Relaxed structures: TaRuAs

Biaxial strain was applied to TaRuAs in the (111) plane. Positive strain is tensile. Indices refer to the conventional cell of the ordered crystal (F-43m). The atoms and the rest of the lattice relaxed, so that the only stress is the imposed one.

TaRuAs (F-43m), relaxed in SCAN (GPAW):
{"group": "F-43m", "cell": {"a": 5.892}, "sites": [["As", "4b", 0, 0, 0.5], ["Ru", "4c", 0.25, 0.25, 0.25], ["Ta", "4a", 0, 0, 0]]}

TaRuAs (F-43m), -1.5% biaxial strain in the (111) plane, relaxed in r2SCAN (VASP):
{"group": "R3m", "cell": {"a": 4.137, "c": 10.44}, "sites": [["As", "3a", 0, 0, 0.5024], ["Ru", "3a", 0, 0, 0.7497], ["Ta", "3a", 0, 0, 0.9979]]}

TaRuAs (F-43m), -1.5% biaxial strain in the (111) plane, relaxed in PBEsol (Quantum ESPRESSO):
{"group": "R3m", "cell": {"a": 4.115, "c": 10.388}, "sites": [["As", "3a", 0, 0, 0.4975], ["Ru", "3a", 0, 0, 0.2503], ["Ta", "3a", 0, 0, 0.0022]]}

TaRuAs (F-43m), -1.5% biaxial strain in the (111) plane, relaxed in SCAN (GPAW):
{"group": "R3m", "cell": {"a": 4.106, "c": 10.347}, "sites": [["As", "3a", 0, 0, 0.502], ["Ru", "3a", 0, 0, 0.7497], ["Ta", "3a", 0, 0, 0.9983]]}

TaRuAs (F-43m), +1.5% biaxial strain in the (111) plane, relaxed in r2SCAN (VASP):
{"group": "R3m", "cell": {"a": 4.263, "c": 10.149}, "sites": [["As", "3a", 0, 0, 0.5023], ["Ru", "3a", 0, 0, 0.2497], ["Ta", "3a", 0, 0, 0.9981]]}

TaRuAs (F-43m), +1.5% biaxial strain in the (111) plane, relaxed in PBEsol (Quantum ESPRESSO):
{"group": "R3m", "cell": {"a": 4.241, "c": 10.091}, "sites": [["As", "3a", 0, 0, 0.4977], ["Ru", "3a", 0, 0, 0.7503], ["Ta", "3a", 0, 0, 0.002]]}

TaRuAs (F-43m), +1.5% biaxial strain in the (111) plane, relaxed in SCAN (GPAW):
{"group": "R3m", "cell": {"a": 4.231, "c": 10.075}, "sites": [["As", "3a", 0, 0, 0.502], ["Ru", "3a", 0, 0, 0.2499], ["Ta", "3a", 0, 0, 0.998]]}

TaRuAs (F-43m), +3% biaxial strain in the (111) plane, relaxed in r2SCAN (VASP):
{"group": "R3m", "cell": {"a": 4.326, "c": 10.017}, "sites": [["As", "3a", 0, 0, 0.4955], ["Ru", "3a", 0, 0, 0.7507], ["Ta", "3a", 0, 0, 0.0038]]}

TaRuAs (F-43m), +3% biaxial strain in the (111) plane, relaxed in PBEsol (Quantum ESPRESSO):
{"group": "R3m", "cell": {"a": 4.303, "c": 9.956}, "sites": [["As", "3a", 0, 0, 0.4953], ["Ru", "3a", 0, 0, 0.7507], ["Ta", "3a", 0, 0, 0.004]]}

TaRuAs (F-43m), +3% biaxial strain in the (111) plane, relaxed in SCAN (GPAW):
{"group": "R3m", "cell": {"a": 4.294, "c": 9.95}, "sites": [["As", "3a", 0, 0, 0.496], ["Ru", "3a", 0, 0, 0.7504], ["Ta", "3a", 0, 0, 0.0036]]}

TaRuAs (F-43m), +3% biaxial strain in the (111) plane, other dimensions held, relaxed in r2SCAN (VASP):
{"group": "R3m", "cell": {"a": 4.326, "c": 10.288}, "sites": [["As", "3a", 0, 0, 0.4978], ["Ru", "3a", 0, 0, 0.7504], ["Ta", "3a", 0, 0, 0.0018]]}

TaRuAs (F-43m), +3% biaxial strain in the (111) plane, other dimensions held, relaxed in PBEsol (Quantum ESPRESSO):
{"group": "R3m", "cell": {"a": 4.303, "c": 10.234}, "sites": [["As", "3a", 0, 0, 0.4977], ["Ru", "3a", 0, 0, 0.7504], ["Ta", "3a", 0, 0, 0.0019]]}

TaRuAs (F-43m), +3% biaxial strain in the (111) plane, other dimensions held, relaxed in SCAN (GPAW):
{"group": "R3m", "cell": {"a": 4.294, "c": 10.211}, "sites": [["As", "3a", 0, 0, 0.498], ["Ru", "3a", 0, 0, 0.7501], ["Ta", "3a", 0, 0, 0.0018]]}
